Relaxed structures: Ti2Ni2GeSi

Films of Ti2Ni2GeSi were cut with (010) or (110) faces. Each has the bulk's composition, and bare surfaces. Indices refer to the conventional cell of the ordered crystal (Pmc21). The in-plane lattice was held at the bulk's, and all atoms relaxed.

The (110) surface of Ti2Ni2GeSi (Pmc21), 9.7 Å film, relaxed in r2SCAN:
36
Lattice="6.1793 0 0 0 7.9408 0 0 0 21.9143" pbc="T T F"
Ge 1.843 3.619 6.435
Si 1.308 7.615 6.552
Ni 5.254 7.472 6.71
Ni 4.203 3.584 6.761
Ti 0.101 1.935 7.432
Ti 2.986 5.876 7.408
Ti 6.153 5.273 7.734
Ti 3.057 1.354 7.787
Ni 2.212 3.67 8.794
Ni 0.87 7.74 8.802
Si 4.558 3.365 8.876
Ge 4.639 7.342 8.867
Si 1.416 1.748 9.779
Ge 1.617 5.707 9.755
Ni 5.307 1.425 9.88
Ni 3.976 5.292 9.922
Ti 0.129 3.828 10.777
Ti 2.896 7.807 10.763
Ti 3.218 2.973 11.138
Ti 5.986 6.935 11.151
Ni 0.887 1.509 11.993
Ni 2.217 5.376 12.034
Si 4.506 5.053 12.135
Ge 4.707 1.094 12.159
Si 1.468 3.436 13.038
Ge 1.549 7.4 13.048
Ni 5.301 3.131 13.12
Ni 3.96 7.001 13.112
Ti 6.147 5.447 14.127
Ti 3.063 1.528 14.181
Ti 6.075 0.925 14.507
Ti 3.191 4.865 14.482
Ni 1.113 3.217 15.153
Ni 2.164 7.27 15.204
Si 4.398 7.127 15.362
Ge 4.933 3.182 15.48

The (110) surface of Ti2Ni2GeSi (Pmc21), 9.7 Å film, relaxed in PBEsol:
36
Lattice="6.1366 0 0 0 7.9159 0 0 0 21.9143" pbc="T T F"
Ge 1.81 3.646 6.447
Si 1.303 7.63 6.563
Ni 5.197 7.543 6.734
Ni 4.158 3.614 6.785
Ti 2.956 5.884 7.439
Ti 0.103 1.959 7.464
Ti 3.07 1.34 7.809
Ti 6.09 5.258 7.765
Ni 2.202 3.676 8.789
Ni 0.869 7.726 8.8
Si 4.533 3.356 8.9
Ge 4.614 7.31 8.891
Si 1.423 1.756 9.772
Ge 1.6 5.701 9.754
Ni 5.271 1.415 9.896
Ni 3.949 5.278 9.939
Ti 0.14 3.818 10.765
Ti 2.874 7.787 10.754
Ti 3.209 2.961 11.149
Ti 5.942 6.908 11.161
Ni 0.881 1.502 11.975
Ni 2.203 5.365 12.018
Si 4.491 5.024 12.143
Ge 4.668 1.079 12.16
Si 1.465 3.423 13.014
Ge 1.545 7.385 13.024
Ni 5.27 3.103 13.125
Ni 3.937 6.97 13.114
Ti 3.022 1.521 14.149
Ti 0.002 5.44 14.106
Ti 6.024 0.896 14.475
Ti 3.171 4.821 14.45
Ni 1.09 3.165 15.13
Ni 2.129 7.153 15.181
Si 4.371 7.065 15.352
Ge 4.878 3.134 15.467

The (110) surface of Ti2Ni2GeSi (Pmc21), 9.7 Å film, relaxed in r2SCAN+rVV10:
36
Lattice="6.1618 0 0 0 7.9221 0 0 0 21.9143" pbc="T T F"
Ge 1.838 3.612 6.439
Si 1.301 7.598 6.551
Ni 5.228 7.472 6.718
Ni 4.195 3.583 6.767
Ti 0.098 1.934 7.44
Ti 2.978 5.866 7.416
Ti 6.131 5.258 7.741
Ti 3.057 1.345 7.792
Ni 2.204 3.664 8.795
Ni 0.87 7.722 8.801
Si 4.544 3.357 8.882
Ge 4.629 7.322 8.875
Si 1.415 1.744 9.778
Ge 1.612 5.695 9.756
Ni 5.292 1.42 9.885
Ni 3.965 5.28 9.927
Ti 0.129 3.818 10.775
Ti 2.89 7.788 10.762
Ti 3.21 2.967 11.139
Ti 5.97 6.919 11.152
Ni 0.884 1.505 11.988
Ni 2.211 5.365 12.029
Si 4.496 5.041 12.136
Ge 4.693 1.09 12.158
Si 1.463 3.428 13.032
Ge 1.548 7.385 13.04
Ni 5.285 3.121 13.119
Ni 3.95 6.985 13.113
Ti 6.138 5.44 14.122
Ti 3.051 1.526 14.174
Ti 6.059 0.919 14.498
Ti 3.178 4.85 14.475
Ni 1.114 3.202 15.147
Ni 2.148 7.235 15.196
Si 4.382 7.109 15.363
Ge 4.919 3.173 15.476
